Relaxed structures: MgScNO

Hydrostatic pressure was applied to MgScNO. The atoms and the lattice relaxed at each pressure.

MgScNO (Pbcm), relaxed in HSE06 (VASP):
{"group": "Pbcm", "cell": {"a": 7.298, "b": 6.141, "c": 4.393}, "sites": [["Mg", "4d", 0.3811, 0.0848, 0.75], ["N", "4d", 0.13, 0.5787, 0.25], ["O", "4d", 0.3855, 0.0878, 0.25], ["Sc", "4d", 0.1313, 0.5762, 0.75]]}

MgScNO (Pbcm), at 1.5 GPa, relaxed in HSE06 (VASP):
{"group": "Pbcm", "cell": {"a": 7.282, "b": 6.112, "c": 4.38}, "sites": [["Mg", "4d", 0.3813, 0.0847, 0.75], ["N", "4d", 0.1302, 0.5783, 0.25], ["O", "4d", 0.3857, 0.0878, 0.25], ["Sc", "4d", 0.1315, 0.5757, 0.75]]}

MgScNO (Pbcm), at 1.5 GPa, relaxed in PBEsol (VASP):
{"group": "Pbcm", "cell": {"a": 7.272, "b": 6.101, "c": 4.368}, "sites": [["Mg", "4d", 0.3804, 0.0841, 0.75], ["N", "4d", 0.1288, 0.5795, 0.25], ["O", "4d", 0.385, 0.0873, 0.25], ["Sc", "4d", 0.131, 0.5758, 0.75]]}

MgScNO (Pbcm), at 1.5 GPa, relaxed in r2SCAN (VASP):
{"group": "Pbcm", "cell": {"a": 7.299, "b": 6.102, "c": 4.388}, "sites": [["Mg", "4d", 0.3817, 0.0846, 0.75], ["N", "4d", 0.1308, 0.5776, 0.25], ["O", "4d", 0.3866, 0.0882, 0.25], ["Sc", "4d", 0.1319, 0.5752, 0.75]]}

MgScNO (Pbcm), at 3 GPa, relaxed in HSE06 (VASP):
{"group": "Pbcm", "cell": {"a": 7.269, "b": 6.082, "c": 4.368}, "sites": [["Mg", "4d", 0.3814, 0.0845, 0.75], ["N", "4d", 0.1304, 0.5779, 0.25], ["O", "4d", 0.386, 0.0878, 0.25], ["Sc", "4d", 0.1317, 0.5753, 0.75]]}

MgScNO (Pbcm), at 3 GPa, relaxed in PBEsol (VASP):
{"group": "Pbcm", "cell": {"a": 7.261, "b": 6.069, "c": 4.356}, "sites": [["Mg", "4d", 0.3805, 0.0838, 0.75], ["N", "4d", 0.1291, 0.579, 0.25], ["O", "4d", 0.3852, 0.0872, 0.25], ["Sc", "4d", 0.1312, 0.5753, 0.75]]}

MgScNO (Pbcm), at 3 GPa, relaxed in r2SCAN (VASP):
{"group": "Pbcm", "cell": {"a": 7.287, "b": 6.071, "c": 4.376}, "sites": [["Mg", "4d", 0.3818, 0.0844, 0.75], ["N", "4d", 0.131, 0.5771, 0.25], ["O", "4d", 0.3868, 0.0881, 0.25], ["Sc", "4d", 0.1321, 0.5747, 0.75]]}

MgScNO (Pbcm), at 4.5 GPa, relaxed in HSE06 (VASP):
{"group": "Pbcm", "cell": {"a": 7.26, "b": 6.05, "c": 4.356}, "sites": [["Mg", "4d", 0.3815, 0.0842, 0.75], ["N", "4d", 0.1306, 0.5774, 0.25], ["O", "4d", 0.3862, 0.0876, 0.25], ["Sc", "4d", 0.1319, 0.5747, 0.75]]}

MgScNO (Pbcm), at 4.5 GPa, relaxed in PBEsol (VASP):
{"group": "Pbcm", "cell": {"a": 7.255, "b": 6.032, "c": 4.344}, "sites": [["Mg", "4d", 0.3806, 0.0834, 0.75], ["N", "4d", 0.1293, 0.5785, 0.25], ["O", "4d", 0.3855, 0.087, 0.25], ["Sc", "4d", 0.1314, 0.5746, 0.75]]}

MgScNO (Pbcm), at 4.5 GPa, relaxed in r2SCAN (VASP):
{"group": "Pbcm", "cell": {"a": 7.28, "b": 6.038, "c": 4.363}, "sites": [["Mg", "4d", 0.3819, 0.084, 0.75], ["N", "4d", 0.1312, 0.5766, 0.25], ["O", "4d", 0.387, 0.0879, 0.25], ["Sc", "4d", 0.1322, 0.5741, 0.75]]}

MgScNO (Pbcm), at 6 GPa, relaxed in HSE06 (VASP):
{"group": "Pbcm", "cell": {"a": 7.251, "b": 6.021, "c": 4.345}, "sites": [["Mg", "4d", 0.3815, 0.0839, 0.75], ["N", "4d", 0.1308, 0.577, 0.25], ["O", "4d", 0.3864, 0.0875, 0.25], ["Sc", "4d", 0.1321, 0.5742, 0.75]]}

MgScNO (Pbcm), at 6 GPa, relaxed in PBEsol (VASP):
{"group": "Pbcm", "cell": {"a": 7.255, "b": 5.993, "c": 4.332}, "sites": [["Mg", "4d", 0.3807, 0.0829, 0.75], ["N", "4d", 0.1295, 0.5778, 0.25], ["O", "4d", 0.3857, 0.0867, 0.25], ["Sc", "4d", 0.1316, 0.5738, 0.75]]}

MgScNO (Pbcm), at 6 GPa, relaxed in r2SCAN (VASP):
{"group": "Pbcm", "cell": {"a": 7.278, "b": 6.0, "c": 4.352}, "sites": [["Mg", "4d", 0.3819, 0.0836, 0.75], ["N", "4d", 0.1314, 0.5759, 0.25], ["O", "4d", 0.3872, 0.0876, 0.25], ["Sc", "4d", 0.1324, 0.5733, 0.75]]}
